Relaxed structures: PdNiAl3

One point defect at a time was put into PdNiAl3: Al vacancy (next to 6 Al, 3 Ni and 3 Pd); Al-on-Pd antisite; Al interstitial. The perfect cell has 30 atoms. Its lattice was held, and the atoms relaxed.

A neutral Al vacancy (next to 6 Al, 3 Ni and 3 Pd) in PdNiAl3 (P3m1), 30-atom cell, relaxed in LDA (VASP):
{"group": "P31m", "cell": {"a": 7.044, "c": 10.003}, "sites": [["Al", "1a", 0, 0, 0.4882], ["Al", "2b", "1/3", "2/3", 0.4851], ["Al", "2b", "1/3", "2/3", 0.9891], ["Al", "3c", 0, 0.325, 0.8298], ["Al", "3c", 0, 0.3286, 0.3267], ["Al", "3c", 0, 0.6565, 0.1794], ["Al", "3c", 0, 0.6629, 0.683], ["Ni", "3c", 0, 0.6637, 0.9251], ["Ni", "3c", 0, 0.6653, 0.4253], ["Pd", "3c", 0, 0.3147, 0.0779], ["Pd", "3c", 0, 0.332, 0.5785]]}

A neutral Al-on-Pd antisite in PdNiAl3 (P3m1), 30-atom cell, relaxed in LDA (VASP):
{"group": "P31m", "cell": {"a": 7.044, "c": 10.003}, "sites": [["Al", "1a", 0, 0, 0.0697], ["Al", "1a", 0, 0, 0.3285], ["Al", "1a", 0, 0, 0.8192], ["Al", "2b", "1/3", "2/3", 0.331], ["Al", "2b", "1/3", "2/3", 0.8276], ["Al", "3c", 0, 0.3338, 0.6826], ["Al", "3c", 0, 0.3481, 0.1863], ["Al", "3c", 0, 0.6528, 0.9752], ["Al", "3c", 0, 0.6656, 0.4868], ["Ni", "3c", 0, 0.317, 0.9325], ["Ni", "3c", 0, 0.3326, 0.4259], ["Pd", "1a", 0, 0, 0.5765], ["Pd", "2b", "1/3", "2/3", 0.0798], ["Pd", "2b", "1/3", "2/3", 0.5807]]}

A neutral Al interstitial in PdNiAl3 (P3m1), 30-atom cell, relaxed in LDA (VASP):
{"group": "P31m", "cell": {"a": 7.044, "c": 10.003}, "sites": [["Al", "1a", 0, 0, 0.2313], ["Al", "1a", 0, 0, 0.5049], ["Al", "1a", 0, 0, 0.9432], ["Al", "2b", "1/3", "2/3", 0.4903], ["Al", "2b", "1/3", "2/3", 0.9871], ["Al", "3c", 0, 0.3442, 0.3344], ["Al", "3c", 0, 0.3445, 0.8287], ["Al", "3c", 0, 0.6385, 0.1778], ["Al", "3c", 0, 0.6694, 0.6838], ["Ni", "3c", 0, 0.6646, 0.9257], ["Ni", "3c", 0, 0.6736, 0.4226], ["Pd", "3c", 0, 0.3116, 0.0822], ["Pd", "3c", 0, 0.3345, 0.5812]]}
